Relaxed structures: MgInAlO4

One point defect at a time was put into MgInAlO4: O vacancy (next to 3 Al); Mg-on-Al antisite. The perfect cell has 28 atoms. Its lattice was held, and the atoms relaxed.

A neutral O vacancy (next to 3 Al) in MgInAlO4 (R3m), 28-atom cell, relaxed in PBEsol (VASP):
{"group": "R3m", "cell": {"a": 6.57, "c": 25.172}, "sites": [["Al", "3a", 0, 0, 0.7118], ["Al", "9b", 0.1679, 0.3357, 0.0455], ["In", "3a", 0, 0, 0.4982], ["In", "9b", 0.0011, 0.5006, 0.4959], ["Mg", "3a", 0, 0, 0.2821], ["Mg", "9b", 0.1667, 0.3334, 0.619], ["O", "3a", 0, 0, 0.2042], ["O", "3a", 0, 0, 0.6379], ["O", "3a", 0, 0, 0.7855], ["O", "9b", 0.1678, 0.3355, 0.5397], ["O", "9b", 0.1679, 0.3358, 0.7102], ["O", "9b", 0.1696, 0.3393, 0.1191], ["O", "9b", 0.17, 0.34, 0.9716]]}
